Relaxed structures: Ge2SiN4

Biaxial strain was applied to Ge2SiN4 in the (001) plane. Positive strain is tensile. Indices refer to the conventional cell of the ordered crystal (Pm). On the hexagonal axes of the simpler crystal in which Si and Ge aren't told apart, (001) is of the type {10-10}. The atoms and the rest of the lattice relaxed, so that the only stress is the imposed one.

Ge2SiN4 (Pm), +1% biaxial strain in the (001) plane, relaxed in PBEsol (VASP):
{"group": "Pm", "cell": {"a": 7.881, "b": 3.053, "c": 7.883, "beta": 119.15}, "sites": [["Ge", "1a", 0.5865, 0, 0.7602], ["Ge", "1b", 0.4015, 0.5, 0.232], ["Ge", "1b", 0.7754, 0.5, 0.1727], ["Ge", "1b", 0.8329, 0.5, 0.5951], ["N", "1a", 0.3191, 0, 0.3019], ["N", "1a", 0.3224, 0, 0.6645], ["N", "1a", 0.7081, 0, 0.0269], ["N", "1a", 0.9808, 0, 0.6822], ["N", "1b", 0.0417, 0.5, 0.3449], ["N", "1b", 0.2993, 0.5, 0.9612], ["N", "1b", 0.6583, 0.5, 0.6858], ["N", "1b", 0.6675, 0.5, 0.3322], ["Si", "1a", 0.1739, 0, 0.4132], ["Si", "1a", 0.2328, 0, 0.8271]]}

Ge2SiN4 (Pm), +2% biaxial strain in the (001) plane, relaxed in PBEsol (VASP):
{"group": "Pm", "cell": {"a": 7.854, "b": 3.083, "c": 7.856, "beta": 118.25}, "sites": [["Ge", "1a", 0.5857, 0, 0.7607], ["Ge", "1b", 0.4025, 0.5, 0.2319], ["Ge", "1b", 0.7794, 0.5, 0.1721], ["Ge", "1b", 0.8317, 0.5, 0.5932], ["N", "1a", 0.3214, 0, 0.3028], ["N", "1a", 0.3216, 0, 0.6654], ["N", "1a", 0.7125, 0, 0.0272], ["N", "1a", 0.9781, 0, 0.6812], ["N", "1b", 0.0439, 0.5, 0.3465], ["N", "1b", 0.2951, 0.5, 0.9606], ["N", "1b", 0.6557, 0.5, 0.6849], ["N", "1b", 0.6684, 0.5, 0.3312], ["Si", "1a", 0.1753, 0, 0.415], ["Si", "1a", 0.2288, 0, 0.8273]]}

Ge2SiN4 (Pm), +3% biaxial strain in the (001) plane, relaxed in PBEsol (VASP):
{"group": "Pm", "cell": {"a": 7.827, "b": 3.114, "c": 7.829, "beta": 117.34}, "sites": [["Ge", "1a", 0.5851, 0, 0.7613], ["Ge", "1b", 0.4033, 0.5, 0.2315], ["Ge", "1b", 0.7834, 0.5, 0.1714], ["Ge", "1b", 0.8305, 0.5, 0.5915], ["N", "1a", 0.3209, 0, 0.6663], ["N", "1a", 0.3236, 0, 0.3035], ["N", "1a", 0.7165, 0, 0.0274], ["N", "1a", 0.9756, 0, 0.6802], ["N", "1b", 0.046, 0.5, 0.348], ["N", "1b", 0.2909, 0.5, 0.96], ["N", "1b", 0.6534, 0.5, 0.6844], ["N", "1b", 0.6692, 0.5, 0.3302], ["Si", "1a", 0.1766, 0, 0.4168], ["Si", "1a", 0.225, 0, 0.8275]]}

Ge2SiN4 (Pm), +3% biaxial strain in the (001) plane, other dimensions held, relaxed in PBEsol (VASP):
{"group": "Pm", "cell": {"a": 7.969, "b": 3.114, "c": 7.971, "beta": 118.58}, "sites": [["Ge", "1a", 0.5868, 0, 0.7642], ["Ge", "1b", 0.4016, 0.5, 0.2288], ["Ge", "1b", 0.7798, 0.5, 0.1753], ["Ge", "1b", 0.8296, 0.5, 0.5945], ["N", "1a", 0.322, 0, 0.6643], ["N", "1a", 0.322, 0, 0.3013], ["N", "1a", 0.7104, 0, 0.0304], ["N", "1a", 0.977, 0, 0.6789], ["N", "1b", 0.0456, 0.5, 0.3448], ["N", "1b", 0.2937, 0.5, 0.9575], ["N", "1b", 0.6589, 0.5, 0.6907], ["N", "1b", 0.6679, 0.5, 0.3323], ["Si", "1a", 0.1772, 0, 0.4135], ["Si", "1a", 0.2275, 0, 0.8235]]}
